Relaxed structures: IrAl

One point defect at a time was put into strained IrAl: Al vacancy (site 3 of 4); Ir vacancy (site 2 of 4); C interstitial. The perfect cell has 32 atoms. Its lattice was held, and the atoms relaxed.

IrAl (P3m1), under -3% of biaxial strain in the (0001) plane, relaxed in PBE:
{"group": "P3m1", "cell": {"a": 2.777, "c": 16.806}, "sites": [["Al", "1a", 0, 0, 0.3707], ["Al", "1a", 0, 0, 0.8839], ["Al", "1b", "1/3", "2/3", 0.1266], ["Al", "1c", "2/3", "1/3", 0.7466], ["Ir", "1b", "1/3", "2/3", 0.6294], ["Ir", "1c", "2/3", "1/3", 0.0056], ["Ir", "1c", "2/3", "1/3", 0.249], ["Ir", "1c", "2/3", "1/3", 0.4882]]}

A neutral Al vacancy (site 3 of 4) in IrAl (P3m1), under -3% of biaxial strain in the (0001) plane, 32-atom cell, relaxed in PBE:
{"group": "P3m1", "cell": {"a": 5.553, "c": 16.806}, "sites": [["Al", "1b", "1/3", "2/3", 0.3722], ["Al", "1b", "1/3", "2/3", 0.8843], ["Al", "1c", "2/3", "1/3", 0.1267], ["Al", "3d", 0.0039, 0.5019, 0.7454], ["Al", "3d", 0.1667, 0.3334, 0.1265], ["Al", "3d", 0.3308, 0.1654, 0.8834], ["Al", "3d", 0.335, 0.1675, 0.3709], ["Ir", "1a", 0, 0, 0.0069], ["Ir", "1a", 0, 0, 0.2489], ["Ir", "1a", 0, 0, 0.4865], ["Ir", "1c", "2/3", "1/3", 0.6326], ["Ir", "3d", 0.0004, 0.5002, 0.4902], ["Ir", "3d", 0.0008, 0.5004, 0.2495], ["Ir", "3d", 0.1622, 0.3244, 0.6277], ["Ir", "3d", 0.5003, 0.0006, 0.0049]]}

A neutral Ir vacancy (site 2 of 4) in IrAl (P3m1), under -3% of biaxial strain in the (0001) plane, 32-atom cell, relaxed in PBE:
{"group": "P3m1", "cell": {"a": 5.553, "c": 16.806}, "sites": [["Al", "1a", 0, 0, 0.7452], ["Al", "1b", "1/3", "2/3", 0.3682], ["Al", "1b", "1/3", "2/3", 0.8843], ["Al", "1c", "2/3", "1/3", 0.1296], ["Al", "3d", 0.0017, 0.5009, 0.7459], ["Al", "3d", 0.1653, 0.3306, 0.1324], ["Al", "3d", 0.3301, 0.1651, 0.8865], ["Al", "3d", 0.3342, 0.1671, 0.3653], ["Ir", "1a", 0, 0, 0.0129], ["Ir", "1a", 0, 0, 0.4808], ["Ir", "1c", "2/3", "1/3", 0.6294], ["Ir", "3d", 0.0008, 0.5004, 0.2486], ["Ir", "3d", 0.0012, 0.5006, 0.0069], ["Ir", "3d", 0.1667, 0.3335, 0.6271], ["Ir", "3d", 0.5013, 0.0026, 0.4874]]}

A neutral C interstitial in IrAl (P3m1), under -3% of biaxial strain in the (0001) plane, 32-atom cell, relaxed in PBE:
{"group": "P3m1", "cell": {"a": 5.553, "c": 16.806}, "sites": [["Al", "1a", 0, 0, 0.3672], ["Al", "1a", 0, 0, 0.884], ["Al", "1b", "1/3", "2/3", 0.1253], ["Al", "1c", "2/3", "1/3", 0.7579], ["Al", "3d", 0.0014, 0.5007, 0.8858], ["Al", "3d", 0.1684, 0.3367, 0.75], ["Al", "3d", 0.3325, 0.1663, 0.1254], ["Al", "3d", 0.5015, 0.003, 0.3667], ["C", "1a", 0, 0, 0.5594], ["Ir", "1b", "1/3", "2/3", 0.6321], ["Ir", "1c", "2/3", "1/3", 0.0062], ["Ir", "1c", "2/3", "1/3", 0.2458], ["Ir", "1c", "2/3", "1/3", 0.4841], ["Ir", "3d", 0.1664, 0.3327, 0.0051], ["Ir", "3d", 0.1664, 0.3328, 0.2468], ["Ir", "3d", 0.1723, 0.3446, 0.4844], ["Ir", "3d", 0.3453, 0.1727, 0.6349]]}
